Relaxed structures: Fe2Pt

One point defect at a time was put into Fe2Pt: Pt vacancy; B interstitial. The perfect cell has 24 atoms. Its lattice was held, and the atoms relaxed.

Fe2Pt (Pnma), spin-polarized, relaxed in r2SCAN:
{"group": "Pnma", "cell": {"a": 5.299, "b": 3.793, "c": 7.979}, "sites": [["Fe", "4c", 0.1133, 0.25, 0.0713], ["Fe", "4c", 0.1453, 0.25, 0.7379], ["Pt", "4c", 0.1199, 0.25, 0.4046]]}

A neutral Pt vacancy in Fe2Pt (Pnma), 24-atom cell, spin-polarized, relaxed in r2SCAN:
23
Lattice="-5.2989 3.7933 0 5.2989 3.7933 0 0 -3.7933 -7.9788" pbc="T T T"
Fe -0.683 -1.001 -7.411
Fe -0.683 2.898 -7.411
Pt -3.318 -0.975 -7.277
Pt 1.981 -0.922 -7.277
Fe -1.875 0.948 -6.075
Fe 3.354 0.948 -6.127
Fe -4.52 0.948 -5.918
Fe 0.714 0.948 -5.914
Pt -0.611 -0.988 -4.75
Pt -0.611 2.884 -4.75
Fe 2.067 2.826 -4.572
Fe -3.231 2.864 -4.572
Fe -1.998 0.948 -3.403
Fe 3.289 0.948 -3.391
Pt 0.627 0.948 -3.219
Pt 0.727 4.742 -3.159
Fe -0.768 2.827 -2.072
Fe 4.531 2.863 -2.072
Fe -3.333 2.822 -1.893
Fe 1.966 2.868 -1.893
Pt -2.038 4.742 -0.749
Fe 0.517 0.948 -0.603
Fe 0.572 4.742 -0.507

A neutral Pt vacancy in Fe2Pt (Pnma), 24-atom cell, spin-polarized, relaxed in PBEsol:
23
Lattice="-5.2344 3.7054 0 5.2344 3.7054 0 0 -3.7054 -7.9115" pbc="T T T"
Fe -0.661 -0.948 -7.329
Fe -0.661 2.801 -7.329
Pt -3.269 -0.971 -7.231
Pt 1.965 -0.882 -7.231
Fe -1.913 0.926 -5.996
Fe 3.319 0.926 -6.038
Fe -4.522 0.926 -5.911
Fe 0.73 0.926 -5.862
Pt -0.646 -0.933 -4.687
Pt -0.646 2.786 -4.687
Fe -3.234 2.782 -4.568
Fe 2 2.776 -4.568
Fe -1.973 0.926 -3.322
Fe 3.25 0.926 -3.33
Pt 0.657 0.926 -3.187
Pt 0.69 4.632 -3.206
Fe -0.731 2.756 -2.018
Fe 4.503 2.802 -2.018
Fe -3.265 2.722 -1.891
Fe 1.969 2.836 -1.891
Pt -1.984 4.632 -0.723
Fe 0.532 0.926 -0.603
Fe 0.608 4.632 -0.591

A neutral B interstitial in Fe2Pt (Pnma), 24-atom cell, spin-polarized, relaxed in r2SCAN:
25
Lattice="-5.2989 3.7933 0 5.2989 3.7933 0 0 -3.7933 -7.9788" pbc="T T T"
Fe -0.726 -0.938 -7.457
Fe -0.726 2.834 -7.457
Pt 1.899 -0.957 -7.287
Pt -3.4 -0.94 -7.287
Fe -1.897 0.948 -6.162
Fe -4.748 0.948 -6.081
Fe 3.305 0.948 -6.108
Fe 0.687 0.948 -5.979
Pt -0.665 -0.939 -4.8
Pt -0.665 2.836 -4.8
B -3.324 0.948 -4.743
Fe 2.039 2.748 -4.601
Fe -3.26 2.942 -4.601
Fe 3.285 0.948 -3.425
Fe -1.938 0.948 -3.344
Pt 0.641 0.948 -3.292
Pt 0.59 4.742 -3.231
Fe -0.795 2.846 -2.111
Fe 4.504 2.844 -2.111
Fe -3.411 2.843 -1.965
Fe 1.888 2.847 -1.965
Pt -2.105 4.742 -0.807
Pt 3.207 4.742 -0.761
Fe 0.513 0.948 -0.679
Fe 0.514 4.742 -0.614

A neutral B interstitial in Fe2Pt (Pnma), 24-atom cell, spin-polarized, relaxed in PBEsol:
25
Lattice="-5.2344 3.7054 0 5.2344 3.7054 0 0 -3.7054 -7.9115" pbc="T T T"
Fe -0.701 -0.925 -7.351
Fe -0.701 2.778 -7.351
Pt -3.356 -0.921 -7.246
Pt 1.878 -0.932 -7.246
Fe -1.886 0.926 -6.101
Fe -4.707 0.926 -6.033
Fe 0.627 0.926 -5.951
Fe 3.238 0.926 -6.029
Pt -0.714 -0.918 -4.723
B -3.262 0.926 -4.718
Pt -0.714 2.771 -4.723
Fe 1.952 2.655 -4.635
Fe -3.282 2.903 -4.635
Fe 3.227 0.926 -3.361
Fe -1.948 0.926 -3.277
Pt 0.626 0.926 -3.281
Pt 0.579 4.632 -3.222
Fe -0.748 2.778 -2.062
Fe 4.487 2.78 -2.062
Fe -3.347 2.78 -1.972
Fe 1.888 2.779 -1.972
Pt -2.018 4.632 -0.77
Fe 0.565 0.926 -0.701
Fe 0.566 4.632 -0.656
Pt 3.222 4.632 -0.731
